InAl2AsPSb (C2)

InAl2AsPSb was derived from InAl2P2Sb (Imm2; itself made from AlP by substitution) by replacing 50% of the P by As in an ordered pattern.

The geometry is from HSE06 (our DFT code, 420 eV cutoff) under symmetry constraints. Values from r2SCAN (our DFT code) and the machine-learned potential PET-MAD-S 1.6 follow a separate relaxation.

Computing times, on virtual CPUs of a shared AMD EPYC server
Method | k-points | One run
HSE06 (our DFT code) | 3×3×3 | 97 s on 2 CPUs
r2SCAN (our DFT code) | 4×4×4 | 1.8 min on 1 CPU
TPSS (VASP) | 4×4×4 | not given
revPBE0 (our DFT code) | 3×3×3 | 1.8 min on 2 CPUs
PET-MAD-S 1.6 | n/a | under 1 s on 1 CPU
One run is the wall time to compute the 12-atom cell from scratch, at fixed geometry with those k-points, plus any analysis of its bands, orbitals and charges, which differs between methods. Semilocal runs correct the energies, forces and stresses of HSE06 (our DFT code) and revPBE0 (our DFT code) for a coarse k-mesh, and a single run's time leaves them out.

Spin-orbit coupling is left out of the properties listed below, though the crystal holds Sb. The formation energy's elemental references include orthorhombic P. The HSE06 k-mesh is coarse, which can put its gap about 0.05 eV off.

{"space_group": "C2 (No. 5)", "abc_angstrom": [5.9, 17.709, 5.898], "angles": [90, 90.46, 90], "sites": [["Al", "4c", 0.2409, 0.2464, 0.2497], ["Al", "4c", 0.2446, 0.0973, 0.7407], ["As", "2b", 0, 0.8204, 0.5], ["P", "2a", 0, 0.3187, 0], ["P", "2b", 0, 0.1732, 0.5], ["As", "2a", 0, 0.6717, 0], ["In", "4c", 0.2546, 0.9061, 0.2408], ["Sb", "2b", 0, 0.5071, 0.5], ["Sb", "2a", 0, 0.0094, 0]]}

At 0 K, HSE06 finds no imaginary vibration at the zone centre.

Property | Method and value
Band gap (eV) | HSE06 gives 1.25, r2SCAN gives 0.97
Formation energy (eV/atom) | HSE06 gives −0.420, r2SCAN gives −0.430, PET-MAD-S 1.6 gives −0.422
Volume per atom (Å³) | HSE06 gives 25.68, r2SCAN gives 25.72, PET-MAD-S 1.6 gives 25.73
Bulk modulus (GPa) | PET-MAD-S 1.6 gives 61

In HSE06 the gap is direct in this ordered cell. revPBE0 typically makes a semiconductor's gap 0.6 eV too wide. The hybrid revPBE0 in our DFT code disagrees on the band gap, giving 1.89 eV. N12 in the program VASP disagrees on the formation energy, giving −0.182 eV/atom.